Relaxed structures: CdZn4Se5

A uniaxial stress strained CdZn4Se5 along [110]. Positive strain is tensile. Indices refer to the conventional cell of the ordered crystal (I-4m2). On the cubic axes of the simpler crystal in which Zn and Cd aren't told apart, [110] is of the type <100>. The atoms and the rest of the lattice relaxed, so that the only stress is the imposed one.

CdZn4Se5 (I-4m2), -0.8% uniaxial strain along [110], relaxed in PBE (VASP):
{"group": "F222", "cell": {"a": 5.768, "b": 5.832, "c": 29.373}, "sites": [["Cd", "4b", 0, 0, 0.5], ["Se", "4c", 0.25, 0.25, 0.25], ["Se", "8h", 0.25, 0.25, 0.0576], ["Se", "8h", 0.25, 0.25, 0.6537], ["Zn", "8g", 0, 0, 0.1055], ["Zn", "8g", 0, 0, 0.2981]]}

CdZn4Se5 (I-4m2), +0.8% uniaxial strain along [110], relaxed in PBE (VASP):
{"group": "F222", "cell": {"a": 5.797, "b": 5.861, "c": 29.2}, "sites": [["Cd", "4b", 0, 0, 0.5], ["Se", "4d", 0.25, 0.25, 0.75], ["Se", "8h", 0.25, 0.25, 0.1537], ["Se", "8h", 0.25, 0.25, 0.5576], ["Zn", "8g", 0, 0, 0.1055], ["Zn", "8g", 0, 0, 0.2982]]}

CdZn4Se5 (I-4m2), +1.6% uniaxial strain along [110], relaxed in PBE (VASP):
{"group": "F222", "cell": {"a": 5.78, "b": 5.908, "c": 29.116}, "sites": [["Cd", "4b", 0, 0, 0.5], ["Se", "4d", 0.25, 0.25, 0.75], ["Se", "8h", 0.25, 0.25, 0.1537], ["Se", "8h", 0.25, 0.25, 0.5576], ["Zn", "8g", 0, 0, 0.1055], ["Zn", "8g", 0, 0, 0.2982]]}

CdZn4Se5 (I-4m2), +1.6% uniaxial strain along [110], other dimensions held, relaxed in PBE (VASP):
{"group": "F222", "cell": {"a": 5.815, "b": 5.908, "c": 29.286}, "sites": [["Cd", "4b", 0, 0, 0.5], ["Se", "4d", 0.25, 0.25, 0.75], ["Se", "8h", 0.25, 0.25, 0.1537], ["Se", "8h", 0.25, 0.25, 0.5576], ["Zn", "8g", 0, 0, 0.1055], ["Zn", "8g", 0, 0, 0.2982]]}
